Relaxed structures: GaAl2PAs2

A uniaxial stress strained GaAl2PAs2 along [0001]. Positive strain is tensile. Indices refer to the conventional cell of the ordered crystal (P3m1). The atoms and the rest of the lattice relaxed, so that the only stress is the imposed one.

GaAl2PAs2 (P3m1), relaxed in PBE (VASP):
{"group": "P3m1", "cell": {"a": 4.0, "c": 9.807}, "sites": [["Al", "1a", 0, 0, 0.9997], ["Al", "1c", "2/3", "1/3", 0.6598], ["As", "1a", 0, 0, 0.2523], ["As", "1c", "2/3", "1/3", 0.913], ["Ga", "1b", "1/3", "2/3", 0.3406], ["P", "1b", "1/3", "2/3", 0.5847]]}

GaAl2PAs2 (P3m1), relaxed in PBEsol+D3 (GPAW):
{"group": "P3m1", "cell": {"a": 3.95, "c": 9.684}, "sites": [["Al", "1a", 0, 0, 0.9998], ["Al", "1c", "2/3", "1/3", 0.6599], ["As", "1a", 0, 0, 0.2521], ["As", "1c", "2/3", "1/3", 0.913], ["Ga", "1b", "1/3", "2/3", 0.3401], ["P", "1b", "1/3", "2/3", 0.5851]]}

GaAl2PAs2 (P3m1), relaxed in r2SCAN (VASP):
{"group": "P3m1", "cell": {"a": 3.962, "c": 9.711}, "sites": [["Al", "1a", 0, 0, 0.9999], ["Al", "1c", "2/3", "1/3", 0.6601], ["As", "1a", 0, 0, 0.2525], ["As", "1c", "2/3", "1/3", 0.9134], ["Ga", "1b", "1/3", "2/3", 0.34], ["P", "1b", "1/3", "2/3", 0.5841]]}

GaAl2PAs2 (P3m1), -1.5% uniaxial strain along [0001], relaxed in PBE (VASP):
{"group": "P3m1", "cell": {"a": 4.012, "c": 9.66}, "sites": [["Al", "1a", 0, 0, 0.9987], ["Al", "1c", "2/3", "1/3", 0.6589], ["As", "1a", 0, 0, 0.253], ["As", "1c", "2/3", "1/3", 0.9139], ["Ga", "1b", "1/3", "2/3", 0.3397], ["P", "1b", "1/3", "2/3", 0.5857]]}

GaAl2PAs2 (P3m1), -1.5% uniaxial strain along [0001], relaxed in PBEsol+D3 (GPAW):
{"group": "P3m1", "cell": {"a": 3.963, "c": 9.539}, "sites": [["Al", "1a", 0, 0, 0.9987], ["Al", "1c", "2/3", "1/3", 0.659], ["As", "1a", 0, 0, 0.2529], ["As", "1c", "2/3", "1/3", 0.914], ["Ga", "1b", "1/3", "2/3", 0.3391], ["P", "1b", "1/3", "2/3", 0.5863]]}

GaAl2PAs2 (P3m1), -1.5% uniaxial strain along [0001], relaxed in r2SCAN (VASP):
{"group": "P3m1", "cell": {"a": 3.974, "c": 9.566}, "sites": [["Al", "1a", 0, 0, 0.999], ["Al", "1c", "2/3", "1/3", 0.6593], ["As", "1a", 0, 0, 0.2532], ["As", "1c", "2/3", "1/3", 0.9144], ["Ga", "1b", "1/3", "2/3", 0.339], ["P", "1b", "1/3", "2/3", 0.5851]]}

GaAl2PAs2 (P3m1), -0.75% uniaxial strain along [0001], relaxed in PBE (VASP):
{"group": "P3m1", "cell": {"a": 4.006, "c": 9.733}, "sites": [["Al", "1a", 0, 0, 0.9992], ["Al", "1c", "2/3", "1/3", 0.6594], ["As", "1a", 0, 0, 0.2526], ["As", "1c", "2/3", "1/3", 0.9134], ["Ga", "1b", "1/3", "2/3", 0.3402], ["P", "1b", "1/3", "2/3", 0.5852]]}

GaAl2PAs2 (P3m1), -0.75% uniaxial strain along [0001], relaxed in PBEsol+D3 (GPAW):
{"group": "P3m1", "cell": {"a": 3.956, "c": 9.612}, "sites": [["Al", "1a", 0, 0, 0.9993], ["Al", "1c", "2/3", "1/3", 0.6595], ["As", "1a", 0, 0, 0.2525], ["As", "1c", "2/3", "1/3", 0.9135], ["Ga", "1b", "1/3", "2/3", 0.3396], ["P", "1b", "1/3", "2/3", 0.5857]]}

GaAl2PAs2 (P3m1), -0.75% uniaxial strain along [0001], relaxed in r2SCAN (VASP):
{"group": "P3m1", "cell": {"a": 3.968, "c": 9.638}, "sites": [["Al", "1a", 0, 0, 0.9995], ["Al", "1c", "2/3", "1/3", 0.6597], ["As", "1a", 0, 0, 0.2528], ["As", "1c", "2/3", "1/3", 0.9139], ["Ga", "1b", "1/3", "2/3", 0.3395], ["P", "1b", "1/3", "2/3", 0.5846]]}

GaAl2PAs2 (P3m1), +0.75% uniaxial strain along [0001], relaxed in PBE (VASP):
{"group": "P3m1", "cell": {"a": 3.995, "c": 9.88}, "sites": [["Al", "1a", 0, 0, 0.0001], ["Al", "1c", "2/3", "1/3", 0.6601], ["As", "1a", 0, 0, 0.252], ["As", "1c", "2/3", "1/3", 0.9126], ["Ga", "1b", "1/3", "2/3", 0.341], ["P", "1b", "1/3", "2/3", 0.5842]]}

GaAl2PAs2 (P3m1), +0.75% uniaxial strain along [0001], relaxed in PBEsol+D3 (GPAW):
{"group": "P3m1", "cell": {"a": 3.943, "c": 9.757}, "sites": [["Al", "1a", 0, 0, 0.0003], ["Al", "1c", "2/3", "1/3", 0.6604], ["As", "1a", 0, 0, 0.2518], ["As", "1c", "2/3", "1/3", 0.9125], ["Ga", "1b", "1/3", "2/3", 0.3405], ["P", "1b", "1/3", "2/3", 0.5845]]}

GaAl2PAs2 (P3m1), +0.75% uniaxial strain along [0001], relaxed in r2SCAN (VASP):
{"group": "P3m1", "cell": {"a": 3.956, "c": 9.784}, "sites": [["Al", "1a", 0, 0, 0.0003], ["Al", "1c", "2/3", "1/3", 0.6605], ["As", "1a", 0, 0, 0.2522], ["As", "1c", "2/3", "1/3", 0.9129], ["Ga", "1b", "1/3", "2/3", 0.3404], ["P", "1b", "1/3", "2/3", 0.5837]]}

GaAl2PAs2 (P3m1), +1.5% uniaxial strain along [0001], relaxed in PBE (VASP):
{"group": "P3m1", "cell": {"a": 3.989, "c": 9.954}, "sites": [["Al", "1a", 0, 0, 0.0005], ["Al", "1c", "2/3", "1/3", 0.6605], ["As", "1a", 0, 0, 0.2517], ["As", "1c", "2/3", "1/3", 0.9122], ["Ga", "1b", "1/3", "2/3", 0.3413], ["P", "1b", "1/3", "2/3", 0.5838]]}

GaAl2PAs2 (P3m1), +1.5% uniaxial strain along [0001], relaxed in PBEsol+D3 (GPAW):
{"group": "P3m1", "cell": {"a": 3.937, "c": 9.83}, "sites": [["Al", "1a", 0, 0, 0.0008], ["Al", "1c", "2/3", "1/3", 0.6608], ["As", "1a", 0, 0, 0.2515], ["As", "1c", "2/3", "1/3", 0.9121], ["Ga", "1b", "1/3", "2/3", 0.3409], ["P", "1b", "1/3", "2/3", 0.584]]}

GaAl2PAs2 (P3m1), +1.5% uniaxial strain along [0001], relaxed in r2SCAN (VASP):
{"group": "P3m1", "cell": {"a": 3.951, "c": 9.857}, "sites": [["Al", "1a", 0, 0, 0.0007], ["Al", "1c", "2/3", "1/3", 0.6608], ["As", "1a", 0, 0, 0.2519], ["As", "1c", "2/3", "1/3", 0.9125], ["Ga", "1b", "1/3", "2/3", 0.3408], ["P", "1b", "1/3", "2/3", 0.5832]]}

GaAl2PAs2 (P3m1), +1.5% uniaxial strain along [0001], other dimensions held, relaxed in PBE (VASP):
{"group": "P3m1", "cell": {"a": 4.0, "c": 9.954}, "sites": [["Al", "1a", 0, 0, 0.0003], ["Al", "1c", "2/3", "1/3", 0.6604], ["As", "1a", 0, 0, 0.2518], ["As", "1c", "2/3", "1/3", 0.9124], ["Ga", "1b", "1/3", "2/3", 0.3412], ["P", "1b", "1/3", "2/3", 0.5839]]}

GaAl2PAs2 (P3m1), +1.5% uniaxial strain along [0001], other dimensions held, relaxed in PBEsol+D3 (GPAW):
{"group": "P3m1", "cell": {"a": 3.95, "c": 9.83}, "sites": [["Al", "1a", 0, 0, 0.0006], ["Al", "1c", "2/3", "1/3", 0.6606], ["As", "1a", 0, 0, 0.2516], ["As", "1c", "2/3", "1/3", 0.9123], ["Ga", "1b", "1/3", "2/3", 0.3408], ["P", "1b", "1/3", "2/3", 0.5841]]}

GaAl2PAs2 (P3m1), +1.5% uniaxial strain along [0001], other dimensions held, relaxed in r2SCAN (VASP):
{"group": "P3m1", "cell": {"a": 3.962, "c": 9.857}, "sites": [["Al", "1a", 0, 0, 0.0005], ["Al", "1c", "2/3", "1/3", 0.6607], ["As", "1a", 0, 0, 0.252], ["As", "1c", "2/3", "1/3", 0.9127], ["Ga", "1b", "1/3", "2/3", 0.3407], ["P", "1b", "1/3", "2/3", 0.5834]]}
